Orthorhombic Co2Pd2Cu3 from first principles

Co2Pd2Cu3 was modelled from Co2Pd2Ni3 (Imm2; itself made from Ni by substitution) by replacing Ni by Cu.

Method
The geometry is from PBEsol (420 eV cutoff) under symmetry constraints. Single-point runs followed with the hybrid HSE06. Values from the machine-learned potential PET-OMat-S follow a separate relaxation.

Computing times, on virtual CPUs of a shared AMD EPYC server
Method | k-points | One run
PBEsol | 14×14×14 | 3.4 min on 4 CPUs
r2SCAN | 14×14×14 | 3.6 min on 8 CPUs
HSE06 | 11×11×11 | 3.8 min on 16 CPUs
PET-OMat-S | n/a | under 1 s on 1 CPU
PBEsol+DMFT (w2dynamics) | 14×14×14 | not given
One run is the wall time to compute the 7-atom cell from scratch, at fixed geometry with those k-points, plus any analysis of its bands, orbitals and charges, which differs between methods. DMFT's k-points and times are for primitive cells, which can have fewer atoms, and one run covers its bands and all the iterations of its loop.

HSE06 tends to make a metal's bands too wide and its moments too large, so a GGA is often nearer to measurement. The density of states is a broadened average over interpolated bands, and can be 20% or more from the value at the Fermi level itself. Bulk Co2Pd2Cu3 was computed with parallel spins. At its relaxed geometry under PBEsol, the lower of two antiparallel starts ends within 15 meV per magnetic atom, so the true order is left open.

Structure
The crystal is orthorhombic (Imm2). Its primitive cell in extended XYZ format, in Å:
7
Lattice="-2.6147 0 0 0 3.5896 0 1.3074 -1.7948 -9.0562" pbc="T T T"
Co -1.307 1.795 -9.027
Co -1.307 1.795 -3.864
Cu 0 0 -7.762
Cu -1.307 1.795 -6.542
Cu 0 0 -2.61
Pd 0 0 -5.157
Pd -1.307 1.795 -1.262

Properties
Property | PBEsol | HSE06 | PET-OMat-S
Formation energy (eV/atom) | 0.080 | n/a | 0.062
Spin moment per atom (μB) | 0.58 | 0.71 | n/a
Volume per atom (Å³) | 12.14 | n/a | 12.70
Bulk modulus (GPa) | n/a | n/a | 158
Density of states at E_F (states/eV per atom) | 1.04 | 0.28 | n/a

It has no band gap in PBEsol, and the states at the Fermi level are mainly Co d. It has none in HSE06 either. Dynamical mean-field theory (PBEsol+DMFT in w2dynamics; U = 7.3 eV and J = 0.88 eV on Co d; U = 5.1 eV and J = 0.7 eV on Pd d) describes the paramagnet at 600 K. Such results depend on U and J. The paramagnet is a bad metal, in which d electrons of Co scatter too strongly to form quasiparticles, so it has no mass enhancement. It has unscreened d moments of up to 1.7 μB.

Stability
At 0 K, PET-OMat-S finds no imaginary vibration in a supercell of 56 atoms. In PBEsol it is unstable against its elements.